Computed properties of La2Al3C (Imm2)

La2Al3C was built from YB2 (P6/mmm) by replacing 25% of the B by C in an ordered pattern, then replacing Y by La, then replacing B by Al.

How was it computed?
Structure relaxed by PBEsol in our DFT code. Relaxed separately: the machine-learned potential PET-OMAD-S, MS0 (VASP) and r2SCAN (our DFT code).

Computing times, on virtual CPUs of a shared AMD EPYC server
Method | k-points | One run
PBEsol (our DFT code) | 14×14×14 | 2.6 min on 1 CPU
MS0 (VASP) | 14×14×14 | not given
r2SCAN (our DFT code) | 14×14×14 | 2.7 min on 1 CPU
PET-OMAD-S | n/a | under 1 s on 1 CPU
One run is the wall time to compute the 6-atom cell from scratch, at fixed geometry with those k-points, plus any analysis of its bands, orbitals and charges, which differs between methods.

A machine-learned potential finds that this structure, once disturbed, distorts and gains at least 41 meV per atom. The formation energy's elemental references include diamond-cubic C. MS0 is the first meta-GGA “made simple”. The density of states is a broadened average over interpolated bands, and can be 20% or more from the value at the Fermi level itself.

Where are the atoms?
The crystal is orthorhombic (Imm2). Its primitive cell in POSCAR format:
La2Al3C
1.0
3.854 0 0
1.927 3.4691 4.669
-1.927 -3.4691 4.669
C Al La
1 3 2
Direct
0.6775 0.5725 0.9275
0.6591 0.0909 0.4091
0.2906 0.4594 0.0406
0.3899 0.8601 0.6399
0.9914 0.0193 0.0022
0.9914 0.4978 0.4807

What does the calculation predict?
Property | Method and value
Formation energy (eV/atom) | PBEsol gives −0.164, PET-OMAD-S gives −0.157, MS0 gives −0.220, r2SCAN gives −0.252
Volume per atom (Å³) | PBEsol gives 20.81, PET-OMAD-S gives 20.70, MS0 gives 21.34, r2SCAN gives 21.49
Density of states at E_F (states/eV per atom) | PBEsol gives 0.54, MS0 gives 0.54, r2SCAN gives 0.44
Highest phonon at Γ (cm⁻¹) | PBEsol gives 589, PET-OMAD-S gives 625

It has no band gap in PBEsol.

What is known of its stability?
At 0 K, PBEsol finds it unstable, with imaginary vibration at the zone centre (down to 105i cm⁻¹).